Relaxed structures: Ti4ZnN2

One point defect at a time was put into Ti4ZnN2: Ti vacancy (14-fold site); O interstitial; C interstitial. The perfect cell has 42 atoms. Its lattice was held, and the atoms relaxed.

Ti4ZnN2 (Cmcm), relaxed in r2SCAN+D3(BJ):
{"group": "Cmcm", "cell": {"a": 3.065, "b": 10.29, "c": 10.71}, "sites": [["N", "8f", 0, 0.3665, 0.0603], ["Ti", "4a", 0, 0, 0], ["Ti", "4c", 0, 0.4159, 0.25], ["Ti", "8f", 0, 0.2583, 0.6039], ["Zn", "4c", 0, 0.111, 0.25]]}

A neutral Ti vacancy (14-fold site) in Ti4ZnN2 (Cmcm), 42-atom cell, relaxed in r2SCAN:
{"group": "Amm2", "cell": {"a": 10.771, "b": 9.241, "c": 10.348}, "sites": [["N", "4c", 0.2009, 0, 0.6968], ["N", "4c", 0.3081, 0, 0.9688], ["N", "8f", 0.188, 0.1688, 0.2007], ["N", "8f", 0.3074, 0.1669, 0.4678], ["Ti", "2b", 0.5, 0, 0.9206], ["Ti", "4c", 0.146, 0, 0.0784], ["Ti", "4c", 0.2509, 0, 0.334], ["Ti", "4c", 0.3553, 0, 0.5879], ["Ti", "4d", 0, 0.1577, 0.253], ["Ti", "4e", 0.5, 0.1672, 0.4164], ["Ti", "8f", 0.1407, 0.1625, 0.5815], ["Ti", "8f", 0.2514, 0.1651, 0.8334], ["Ti", "8f", 0.3522, 0.1679, 0.0908], ["Zn", "2a", 0, 0, 0.4457], ["Zn", "2b", 0.5, 0, 0.2207], ["Zn", "4d", 0, 0.1464, 0.9261], ["Zn", "4e", 0.5, 0.1653, 0.7223]]}

A neutral Ti vacancy (14-fold site) in Ti4ZnN2 (Cmcm), 42-atom cell, relaxed in PBEsol:
{"group": "Amm2", "cell": {"a": 10.718, "b": 9.179, "c": 10.27}, "sites": [["N", "4c", 0.1995, 0, 0.6979], ["N", "4c", 0.3084, 0, 0.9684], ["N", "8f", 0.1878, 0.1687, 0.2013], ["N", "8f", 0.3075, 0.1668, 0.4674], ["Ti", "2b", 0.5, 0, 0.921], ["Ti", "4c", 0.1467, 0, 0.0786], ["Ti", "4c", 0.2506, 0, 0.3339], ["Ti", "4c", 0.3548, 0, 0.5876], ["Ti", "4d", 0, 0.1576, 0.2529], ["Ti", "4e", 0.5, 0.167, 0.4169], ["Ti", "8f", 0.1419, 0.1625, 0.5814], ["Ti", "8f", 0.2516, 0.1649, 0.8333], ["Ti", "8f", 0.3514, 0.1679, 0.0907], ["Zn", "2a", 0, 0, 0.4459], ["Zn", "2b", 0.5, 0, 0.2201], ["Zn", "4d", 0, 0.1461, 0.9257], ["Zn", "4e", 0.5, 0.1652, 0.7219]]}

A neutral Ti vacancy (14-fold site) in Ti4ZnN2 (Cmcm), 42-atom cell, relaxed in r2SCAN+D3(BJ):
{"group": "Amm2", "cell": {"a": 10.71, "b": 9.195, "c": 10.29}, "sites": [["N", "4c", 0.2, 0, 0.6971], ["N", "4c", 0.3081, 0, 0.9686], ["N", "8f", 0.1879, 0.1687, 0.201], ["N", "8f", 0.3073, 0.1669, 0.4677], ["Ti", "2b", 0.5, 0, 0.9203], ["Ti", "4c", 0.1455, 0, 0.078], ["Ti", "4c", 0.2509, 0, 0.334], ["Ti", "4c", 0.3552, 0, 0.5884], ["Ti", "4d", 0, 0.1577, 0.2535], ["Ti", "4e", 0.5, 0.1671, 0.4163], ["Ti", "8f", 0.14, 0.1628, 0.5811], ["Ti", "8f", 0.2512, 0.1651, 0.8335], ["Ti", "8f", 0.3525, 0.1679, 0.0913], ["Zn", "2a", 0, 0, 0.4456], ["Zn", "2b", 0.5, 0, 0.221], ["Zn", "4d", 0, 0.1453, 0.9245], ["Zn", "4e", 0.5, 0.1652, 0.7225]]}

A neutral O interstitial in Ti4ZnN2 (Cmcm), 42-atom cell, relaxed in r2SCAN:
{"group": "Amm2", "cell": {"a": 10.771, "b": 9.241, "c": 10.348}, "sites": [["N", "4c", 0.1905, 0, 0.3723], ["N", "4c", 0.3166, 0, 0.6365], ["N", "8f", 0.1946, 0.1671, 0.873], ["N", "8f", 0.311, 0.1665, 0.139], ["O", "2a", 0, 0, 0.8212], ["Ti", "2a", 0, 0, 0.4218], ["Ti", "2b", 0.5, 0, 0.5862], ["Ti", "4c", 0.1595, 0, 0.7455], ["Ti", "4c", 0.255, 0, 0.0062], ["Ti", "4c", 0.354, 0, 0.2632], ["Ti", "4d", 0, 0.1704, 0.9201], ["Ti", "4e", 0.5, 0.1655, 0.0891], ["Ti", "8f", 0.1477, 0.1668, 0.2476], ["Ti", "8f", 0.2509, 0.1667, 0.5048], ["Ti", "8f", 0.3573, 0.1684, 0.7623], ["Zn", "2a", 0, 0, 0.1169], ["Zn", "2b", 0.5, 0, 0.8946], ["Zn", "4d", 0, 0.1701, 0.6158], ["Zn", "4e", 0.5, 0.1667, 0.3942]]}

A neutral O interstitial in Ti4ZnN2 (Cmcm), 42-atom cell, relaxed in PBEsol:
{"group": "Amm2", "cell": {"a": 10.718, "b": 9.179, "c": 10.27}, "sites": [["N", "4c", 0.1903, 0, 0.3728], ["N", "4c", 0.3168, 0, 0.6358], ["N", "8f", 0.1946, 0.1674, 0.8735], ["N", "8f", 0.311, 0.1666, 0.1385], ["O", "2a", 0, 0, 0.8212], ["Ti", "2a", 0, 0, 0.4217], ["Ti", "2b", 0.5, 0, 0.5857], ["Ti", "4c", 0.1601, 0, 0.7465], ["Ti", "4c", 0.2546, 0, 0.0064], ["Ti", "4c", 0.3534, 0, 0.2626], ["Ti", "4d", 0, 0.1709, 0.9198], ["Ti", "4e", 0.5, 0.1658, 0.0892], ["Ti", "8f", 0.1485, 0.1667, 0.248], ["Ti", "8f", 0.2509, 0.1664, 0.505], ["Ti", "8f", 0.3567, 0.1681, 0.7618], ["Zn", "2a", 0, 0, 0.1173], ["Zn", "2b", 0.5, 0, 0.894], ["Zn", "4d", 0, 0.1696, 0.6169], ["Zn", "4e", 0.5, 0.1669, 0.3931]]}

A neutral O interstitial in Ti4ZnN2 (Cmcm), 42-atom cell, relaxed in r2SCAN+D3(BJ):
{"group": "Amm2", "cell": {"a": 10.71, "b": 9.195, "c": 10.29}, "sites": [["N", "4c", 0.1904, 0, 0.3724], ["N", "4c", 0.3165, 0, 0.6362], ["N", "8f", 0.1945, 0.1671, 0.8731], ["N", "8f", 0.3109, 0.1666, 0.1387], ["O", "2a", 0, 0, 0.8238], ["Ti", "2a", 0, 0, 0.4222], ["Ti", "2b", 0.5, 0, 0.5856], ["Ti", "4c", 0.1586, 0, 0.7446], ["Ti", "4c", 0.255, 0, 0.006], ["Ti", "4c", 0.3543, 0, 0.2635], ["Ti", "4d", 0, 0.1714, 0.921], ["Ti", "4e", 0.5, 0.1656, 0.0887], ["Ti", "8f", 0.1473, 0.1668, 0.2472], ["Ti", "8f", 0.2509, 0.1667, 0.5048], ["Ti", "8f", 0.3574, 0.1682, 0.7626], ["Zn", "2a", 0, 0, 0.1169], ["Zn", "2b", 0.5, 0, 0.8947], ["Zn", "4d", 0, 0.1694, 0.616], ["Zn", "4e", 0.5, 0.1668, 0.3941]]}

A neutral C interstitial in Ti4ZnN2 (Cmcm), 42-atom cell, relaxed in r2SCAN:
{"group": "Amm2", "cell": {"a": 10.771, "b": 9.241, "c": 10.348}, "sites": [["C", "2a", 0, 0, 0.5812], ["N", "4c", 0.2013, 0, 0.7066], ["N", "4c", 0.311, 0, 0.9644], ["N", "8f", 0.1896, 0.1687, 0.1929], ["N", "8f", 0.3104, 0.1654, 0.4632], ["Ti", "2a", 0, 0, 0.7683], ["Ti", "2b", 0.5, 0, 0.9166], ["Ti", "4c", 0.1455, 0, 0.0706], ["Ti", "4c", 0.2514, 0, 0.3281], ["Ti", "4c", 0.3558, 0, 0.5883], ["Ti", "4d", 0, 0.1747, 0.2351], ["Ti", "4e", 0.5, 0.1658, 0.4135], ["Ti", "8f", 0.1429, 0.1548, 0.572], ["Ti", "8f", 0.2499, 0.1675, 0.8303], ["Ti", "8f", 0.3514, 0.1687, 0.0872], ["Zn", "2a", 0, 0, 0.4031], ["Zn", "2b", 0.5, 0, 0.216], ["Zn", "4d", 0, 0.1778, 0.9451], ["Zn", "4e", 0.5, 0.1674, 0.719]]}

A neutral C interstitial in Ti4ZnN2 (Cmcm), 42-atom cell, relaxed in PBEsol:
{"group": "Amm2", "cell": {"a": 10.718, "b": 9.179, "c": 10.27}, "sites": [["C", "2a", 0, 0, 0.5817], ["N", "4c", 0.2, 0, 0.7069], ["N", "4c", 0.311, 0, 0.9638], ["N", "8f", 0.1893, 0.1689, 0.1933], ["N", "8f", 0.3103, 0.1651, 0.4627], ["Ti", "2a", 0, 0, 0.7691], ["Ti", "2b", 0.5, 0, 0.9164], ["Ti", "4c", 0.1462, 0, 0.0706], ["Ti", "4c", 0.2509, 0, 0.3278], ["Ti", "4c", 0.3551, 0, 0.5881], ["Ti", "4d", 0, 0.175, 0.2349], ["Ti", "4e", 0.5, 0.1656, 0.4138], ["Ti", "8f", 0.144, 0.155, 0.5724], ["Ti", "8f", 0.2502, 0.1677, 0.8305], ["Ti", "8f", 0.3509, 0.1686, 0.0869], ["Zn", "2a", 0, 0, 0.4032], ["Zn", "2b", 0.5, 0, 0.2152], ["Zn", "4d", 0, 0.1784, 0.946], ["Zn", "4e", 0.5, 0.1675, 0.7183]]}

A neutral C interstitial in Ti4ZnN2 (Cmcm), 42-atom cell, relaxed in r2SCAN+D3(BJ):
{"group": "Amm2", "cell": {"a": 10.71, "b": 9.195, "c": 10.29}, "sites": [["C", "2a", 0, 0, 0.5811], ["N", "4c", 0.201, 0, 0.7068], ["N", "4c", 0.311, 0, 0.9642], ["N", "8f", 0.1897, 0.1687, 0.1932], ["N", "8f", 0.3105, 0.1654, 0.463], ["Ti", "2a", 0, 0, 0.7687], ["Ti", "2b", 0.5, 0, 0.9161], ["Ti", "4c", 0.1452, 0, 0.0703], ["Ti", "4c", 0.2513, 0, 0.328], ["Ti", "4c", 0.3561, 0, 0.5888], ["Ti", "4d", 0, 0.1751, 0.2353], ["Ti", "4e", 0.5, 0.1657, 0.4132], ["Ti", "8f", 0.1429, 0.1549, 0.5715], ["Ti", "8f", 0.2499, 0.1676, 0.8304], ["Ti", "8f", 0.3518, 0.1687, 0.0875], ["Zn", "2a", 0, 0, 0.4026], ["Zn", "2b", 0.5, 0, 0.2162], ["Zn", "4d", 0, 0.1779, 0.9451], ["Zn", "4e", 0.5, 0.1674, 0.7193]]}
